Relaxed structures: InAl3O6

Biaxial strain was applied to InAl3O6 in the (001) plane. Positive strain is tensile. Indices refer to the conventional cell of the ordered crystal (Cm). The atoms and the rest of the lattice relaxed, so that the only stress is the imposed one.

InAl3O6 (Cm), -1% biaxial strain in the (001) plane, relaxed in PBE:
{"group": "Cm", "cell": {"a": 12.281, "b": 3.039, "c": 5.896, "beta": 102.8}, "sites": [["Al", "2a", 0.0862, 0, 0.7931], ["Al", "2a", 0.3477, 0, 0.6917], ["Al", "2a", 0.3994, 0.5, 0.196], ["In", "2a", 0.1536, 0.5, 0.3219], ["O", "2a", 0.0077, 0.5, 0.7404], ["O", "2a", 0.1656, 0, 0.0807], ["O", "2a", 0.1802, 0, 0.5974], ["O", "2a", 0.3363, 0.5, 0.4489], ["O", "2a", 0.3472, 0.5, 0.8878], ["O", "2a", 0.4761, 0, 0.2422]]}

InAl3O6 (Cm), -0.5% biaxial strain in the (001) plane, relaxed in PBE:
{"group": "Cm", "cell": {"a": 12.343, "b": 3.054, "c": 5.879, "beta": 102.78}, "sites": [["Al", "2a", 0.0854, 0, 0.7918], ["Al", "2a", 0.3478, 0, 0.6921], ["Al", "2a", 0.4008, 0.5, 0.1972], ["In", "2a", 0.1539, 0.5, 0.3216], ["O", "2a", 0.0074, 0.5, 0.7396], ["O", "2a", 0.1641, 0, 0.0803], ["O", "2a", 0.1803, 0, 0.5976], ["O", "2a", 0.3361, 0.5, 0.4483], ["O", "2a", 0.3478, 0.5, 0.8883], ["O", "2a", 0.4765, 0, 0.2431]]}

InAl3O6 (Cm), +0.5% biaxial strain in the (001) plane, relaxed in PBE:
{"group": "Cm", "cell": {"a": 12.467, "b": 3.085, "c": 5.847, "beta": 102.81}, "sites": [["Al", "2a", 0.084, 0, 0.7896], ["Al", "2a", 0.3482, 0, 0.6926], ["Al", "2a", 0.4031, 0.5, 0.1993], ["In", "2a", 0.1543, 0.5, 0.3214], ["O", "2a", 0.0072, 0.5, 0.7384], ["O", "2a", 0.1611, 0, 0.0801], ["O", "2a", 0.1804, 0, 0.598], ["O", "2a", 0.3358, 0.5, 0.447], ["O", "2a", 0.3489, 0.5, 0.8889], ["O", "2a", 0.4771, 0, 0.2445]]}

InAl3O6 (Cm), +1% biaxial strain in the (001) plane, relaxed in PBE:
{"group": "Cm", "cell": {"a": 12.53, "b": 3.1, "c": 5.833, "beta": 102.84}, "sites": [["Al", "2a", 0.0834, 0, 0.7887], ["Al", "2a", 0.3485, 0, 0.6928], ["Al", "2a", 0.404, 0.5, 0.2001], ["In", "2a", 0.1544, 0.5, 0.3215], ["O", "2a", 0.0071, 0.5, 0.738], ["O", "2a", 0.1598, 0, 0.0803], ["O", "2a", 0.1804, 0, 0.5982], ["O", "2a", 0.3356, 0.5, 0.4464], ["O", "2a", 0.3494, 0.5, 0.889], ["O", "2a", 0.4772, 0, 0.245]]}

InAl3O6 (Cm), +1% biaxial strain in the (001) plane, other dimensions held, relaxed in PBE:
{"group": "Cm", "cell": {"a": 12.53, "b": 3.1, "c": 5.865, "beta": 102.91}, "sites": [["Al", "2a", 0.0839, 0, 0.7893], ["Al", "2a", 0.3487, 0, 0.6927], ["Al", "2a", 0.4036, 0.5, 0.1995], ["In", "2a", 0.1543, 0.5, 0.3218], ["O", "2a", 0.0074, 0.5, 0.738], ["O", "2a", 0.1596, 0, 0.0807], ["O", "2a", 0.1804, 0, 0.5983], ["O", "2a", 0.3356, 0.5, 0.4461], ["O", "2a", 0.3497, 0.5, 0.8887], ["O", "2a", 0.4769, 0, 0.2449]]}
